Orthorhombic BaZn2O3 from first principles

The starting structure is a calculated one from the Alexandria database (agm005862022).

Method
Structure relaxed by r2SCAN in our DFT code. Relaxed separately: PBEsol (our DFT code), the machine-learned potential MACE-MPA-0 and r2SCAN+D3(BJ) (our DFT code).

Computing times, on virtual CPUs of a shared AMD EPYC server
Method | k-points | One run
r2SCAN (our DFT code) | 7×7×7 | 29 s on 1 CPU
r2SCAN (VASP) | 7×7×7 | not given
PBEsol (our DFT code) | 7×7×7 | 20 s on 1 CPU
r2SCAN+D3(BJ) (our DFT code) | 7×7×7 | 18 s on 1 CPU
HSE06 (our DFT code) | 4×4×4 | 37 s on 1 CPU
HSE06 (VASP) | 4×4×4 | not given
MACE-MPA-0 | n/a | under 1 s on 1 CPU
One run is the wall time to compute the 6-atom cell from scratch, at fixed geometry with those k-points, plus any analysis of its bands, orbitals and charges, which differs between methods. Semilocal runs correct the energies, forces and stresses of HSE06 (our DFT code) and HSE06 (VASP) for a coarse k-mesh, and a single run's time leaves them out.

A static permittivity above about 25 can be sensitive to the pseudopotential for Ba. Programs then differ by 10 to 40%, and two that agree can share an error.

Structure
data_BaZn2O3
_symmetry_space_group_name_H-M 'Immm'
_symmetry_Int_Tables_number 71
_cell_length_a 3.531
_cell_length_b 4.31
_cell_length_c 10.469
_cell_angle_alpha 90
_cell_angle_beta 90
_cell_angle_gamma 90
loop_
_atom_site_label
_atom_site_fract_x
_atom_site_fract_y
_atom_site_fract_z
O1 0 0 0.5
O2 0.5 0 0.2146
Zn1 0 0 0.3111
Ba1 0 0 0

Properties
Formation energy (eV/atom): r2SCAN gives −2.029, PBEsol gives −1.870, MACE-MPA-0 gives −1.907, r2SCAN+D3(BJ) gives −2.066
Mean static permittivity: r2SCAN+D3(BJ) gives 22.4
Bulk modulus (GPa): PBEsol gives 126, MACE-MPA-0 gives 105
Long-wavelength refractive index: r2SCAN+D3(BJ) gives 2.09
Shear modulus (GPa): PBEsol gives 54, MACE-MPA-0 gives 49

GAM in the program VASP disagrees on the mean static permittivity, giving 96.2.

Stability
At 0 K, PBEsol finds no imaginary vibration at the zone centre.